Relaxed structures: InGaAl4N6

One point defect at a time was put into InGaAl4N6: Al vacancy (site 4 of 4); H interstitial; Cu interstitial. The perfect cell has 36 atoms. Its lattice was held, and the atoms relaxed.

InGaAl4N6 (Cm), relaxed in PBEsol (VASP):
{"group": "Cm", "cell": {"a": 11.743, "b": 3.183, "c": 7.567, "beta": 104.88}, "sites": [["Al", "2a", 0.0523, 0, 0.6123], ["Al", "2a", 0.2221, 0.5, 0.9491], ["Al", "2a", 0.3928, 0, 0.2699], ["Al", "2a", 0.447, 0, 0.8943], ["Ga", "2a", 0.1091, 0, 0.2165], ["In", "2a", 0.2795, 0.5, 0.5565], ["N", "2a", 0.0142, 0.5, 0.1454], ["N", "2a", 0.0699, 0.5, 0.7646], ["N", "2a", 0.1642, 0, 0.4773], ["N", "2a", 0.2402, 0, 0.0956], ["N", "2a", 0.3551, 0.5, 0.8436], ["N", "2a", 0.4135, 0.5, 0.4148]]}

A neutral Al vacancy (site 4 of 4) in InGaAl4N6 (Cm), 36-atom cell, spin-polarized, relaxed in PBEsol (VASP):
35
Lattice="-1.9189 0 7.3193 -5.8715 -4.7743 0.0198 5.8715 -4.7743 -0.0198" pbc="T T T"
N 2.624 -6.366 0.686
N -3.222 -4.778 0.715
N 2.65 -3.179 0.695
N -0.11 -7.995 1.059
N -0.11 -4.736 1.059
N -0.126 -1.591 1.068
Ga 0.815 -6.366 1.524
Ga -4.983 -4.793 1.595
Ga 0.889 -3.164 1.575
Al -1.758 -8.003 1.969
Al -1.758 -4.729 1.969
Al -1.801 -1.591 1.987
N -1.886 -6.366 2.828
N 4.03 -4.79 3.039
N -1.842 -3.167 3.058
N 1.007 -6.366 3.393
N -4.839 -4.827 3.505
N 1.032 -3.13 3.485
In -3.522 -6.366 4.098
In 2.145 -4.783 4.082
In -3.726 -3.174 4.102
Al -6.428 -4.811 4.482
Al -0.556 -3.146 4.462
N -0.64 -1.591 5.612
N -0.635 -8.207 5.738
N -0.635 -4.525 5.738
N -3.286 -6.366 6.191
N 2.536 -4.789 6.158
N -3.336 -3.168 6.178
Al -2.335 -7.985 6.546
Al -2.335 -4.746 6.546
Al -2.334 -1.591 6.548
Al 0.797 -4.774 6.949
Al -5.064 -6.366 6.96
Al -5.074 -3.184 6.969

A neutral H interstitial in InGaAl4N6 (Cm), 36-atom cell, spin-polarized, relaxed in PBEsol (VASP):
37
Lattice="-1.9189 0 7.3193 -5.8715 -4.7743 0.0198 5.8715 -4.7743 -0.0198" pbc="T T T"
N 2.671 -6.312 0.703
N -3.217 -4.727 0.714
N 2.648 -3.135 0.692
N -0.093 -7.906 1.056
N -0.103 -4.728 1.068
N -0.058 -1.552 1.078
Ga 0.889 -6.297 1.482
Ga -4.977 -4.724 1.621
Ga 0.893 -3.157 1.601
Al -1.773 -7.892 1.973
Al -1.771 -4.735 1.986
Al -1.725 -1.529 1.99
N 4.161 -4.691 2.996
N -1.725 -3.144 3.019
N -1.866 -6.307 3.053
H 0.317 -7.535 3.176
N 0.766 -6.61 3.397
N -4.781 -4.677 3.543
N 1.082 -3.288 3.512
In -3.704 -6.368 4.089
In 2.303 -4.9 4.077
In -3.511 -3.076 4.14
Al -6.383 -4.721 4.512
Al -0.504 -3.164 4.481
Al -0.683 -6.307 4.551
N -0.645 -7.914 5.623
N -0.64 -4.728 5.618
N -0.599 -1.556 5.585
N -3.299 -6.323 6.183
N 2.568 -4.725 6.212
N -3.304 -3.141 6.243
Al -2.335 -7.923 6.557
Al -2.34 -4.727 6.564
Al -2.307 -1.543 6.552
Al 0.818 -4.721 6.948
Al -5.066 -6.319 6.967
Al -5.071 -3.138 6.972

A neutral Cu interstitial in InGaAl4N6 (Cm), 36-atom cell, relaxed in PBEsol (VASP):
37
Lattice="-1.9189 0 7.3193 -5.8715 -4.7743 0.0198 5.8715 -4.7743 -0.0198" pbc="T T T"
N 2.606 -6.366 0.719
N -3.257 -4.801 0.745
N 2.614 -3.156 0.725
N -0.102 -7.953 1.053
N -0.102 -4.778 1.053
N -0.102 -1.591 1.07
Ga 0.847 -6.366 1.597
Ga -5.033 -4.781 1.616
Ga 0.838 -3.176 1.596
Al -1.759 -7.944 1.958
Al -1.759 -4.787 1.958
Al -1.767 -1.591 1.95
N -1.827 -6.366 3.014
N 4.116 -4.771 2.967
N -1.756 -3.186 2.987
N 0.989 -6.366 3.512
N -4.89 -4.8 3.508
N 0.981 -3.157 3.488
In 2.278 -4.674 3.945
In -3.594 -3.283 3.965
In -3.665 -6.366 4.102
Al -0.641 -6.366 4.469
Al -6.443 -4.772 4.504
Al -0.572 -3.185 4.484
Cu 1.536 -6.366 5.516
N -0.695 -7.974 5.599
N -0.695 -4.757 5.599
N -0.621 -1.591 5.595
N -3.34 -6.366 6.21
N 2.536 -4.763 6.22
N -3.336 -3.194 6.24
Al -2.367 -7.953 6.546
Al -2.367 -4.778 6.546
Al -2.24 -1.591 6.579
Al -5.085 -6.366 6.973
Al 0.709 -4.719 7.01
Al -5.162 -3.238 7.03
